Sn2Hg2SeTe3 (C2/m)

This crystal was built from Sn2Ge2SeTe3 (Cm; itself made from GeTe by substitution) by replacing Ge by Hg.

Method
VASP relaxed the cell in PBEsol, with PBE PAW potentials (Se, Sn_d, Te, Hg), a 500 eV cutoff, Gaussian smearing of 0.1 eV. A copy was also relaxed with the machine-learned potential PET-MAD-S 1.6.

Computing times, on virtual CPUs of a shared Intel Xeon server
Method | k-points | One run
PBEsol (VASP) | 9×9×5 | 2.9 min on 4 CPUs
PET-MAD-S 1.6 | n/a | under 1 s on 1 CPU
One run is the wall time to compute the 8-atom cell from scratch, at fixed geometry with those k-points, plus any analysis of its bands, orbitals and charges, which differs between methods.

A machine-learned potential finds that this structure, once disturbed, distorts and gains at least 22 meV per atom. The density of states is a broadened average over interpolated bands, and can be 20% or more from the value at the Fermi level itself.

Structure
The crystal is monoclinic (C2/m). Its primitive cell in JSON:
{"lattice_angstrom": [[-2.1439, -1.1082, 6.9516], [2.1439, -1.1082, 6.9516], [0.0, 7.4319, 0.0322]], "species": ["Hg", "Hg", "Se", "Sn", "Sn", "Te", "Te", "Te"], "fractional": [[0.009, 0.009, 0.9978], [0.2463, 0.2463, 0.726], [0.1276, 0.1276, 0.3619], [0.5058, 0.5058, 0.4769], [0.7494, 0.7494, 0.2468], [0.8779, 0.8779, 0.6148], [0.3774, 0.3774, 0.109], [0.6276, 0.6276, 0.8619]]}

Properties
Property | Method and value
Formation energy (eV/atom) | PBEsol gives −0.210, PET-MAD-S 1.6 gives −0.208
Volume per atom (Å³) | PBEsol gives 27.71, PET-MAD-S 1.6 gives 29.22
Bulk modulus (GPa) | PET-MAD-S 1.6 gives 44
Density of states at E_F (states/eV per atom) | PBEsol gives 0.36

It has no band gap in PBEsol.

Stability
At 0 K, PET-MAD-S 1.6 finds it unstable, with imaginary vibration at the zone centre (down to 41i cm⁻¹).